Trigonal MgCdHg3Se5 from first principles

This crystal was modelled from MgCdHg3Te5 (R3m; itself made from HgTe by substitution) by replacing Te by Se.

Our DFT code relaxed the cell in r2SCAN, with our DFT code's soft PAW datasets, plane waves to 500 eV, Gaussian smearing of 0.02 eV. That geometry also served for the hybrid HSE06 (VASP).

Computing times, on virtual CPUs of a shared AMD EPYC server
Method | k-points | One run
r2SCAN (our DFT code) | 7×7×7 | 3.5 min on 1 CPU
TASK (VASP) | 7×7×7 | not given
r2SCAN+rVV10 (VASP) | 7×7×7 | not given
HISS (our DFT code) | 4×4×4 | 2.4 min on 4 CPUs
HSE06 (VASP) | 4×4×4 | not given
One run is the wall time to compute the 10-atom cell from scratch, at fixed geometry with those k-points, plus any analysis of its bands, orbitals and charges, which differs between methods.

Spin-orbit coupling is left out of the properties listed below, though the crystal holds Hg. For the thermal conductivity, force constants were fitted to randomly displaced supercells, with k-meshes of their own, for the phonons' Boltzmann equation with three-phonon, four-phonon and isotope scattering. The crystal is perfect, ordered and at its 0 K volume, and conduction and scattering by electrons are left out. With r2SCAN or PBEsol, half of about 90 measured crystals came within a fifth and nine in ten within a factor of 2, not counting the softest and most anharmonic, for which no value is given. Heat that tunnels between modes is added, by Wigner's formula. Where a gap was too narrow for Born charges, long-range dipole forces are left out, which in tests changed a value by up to about 10%. A random alloy can conduct several times less than an ordered one, and tens of times less if its masses differ widely. A learned potential lacks long-range dipole forces, and is typically 10 to 25% from DFT.

data_MgCdHg3Se5
_symmetry_space_group_name_H-M 'R3m'
_symmetry_Int_Tables_number 160
_cell_length_a 4.34
_cell_length_b 4.34
_cell_length_c 52.849
_cell_angle_alpha 90
_cell_angle_beta 90
_cell_angle_gamma 120
loop_
_atom_site_label
_atom_site_fract_x
_atom_site_fract_y
_atom_site_fract_z
Mg1 0 0 0.9994
Cd1 0 0 0.7992
Se1 0 0 0.0482
Se2 0 0 0.4495
Se3 0 0 0.8496
Se4 0 0 0.2508
Se5 0 0 0.6525
Hg1 0 0 0.3989
Hg2 0 0 0.2002
Hg3 0 0 0.6017

Band gap (eV): r2SCAN gives 0.09, HSE06 gives 0.56
Formation energy (eV/atom): r2SCAN gives −0.591
Volume per atom (Å³): r2SCAN gives 28.74
Mean lattice thermal conductivity at 300 K (W/(m K)): r2SCAN gives 0.96

The r2SCAN gap is so narrow that the bands may be crossed or inverted. With a new fit of force constants to other supercells, with denser k-meshes, and a denser mesh of phonons, r2SCAN gives a mean lattice thermal conductivity at 300 K of 1.04 W/(m K). PBEsol in our DFT code disagrees on the mean lattice thermal conductivity at 300 K, giving 1.38 W/(m K). The machine-learned potential PET-OMat-S disagrees on the mean lattice thermal conductivity at 300 K, giving 1.30 W/(m K).

At 0 K, r2SCAN finds no imaginary vibration at the zone centre.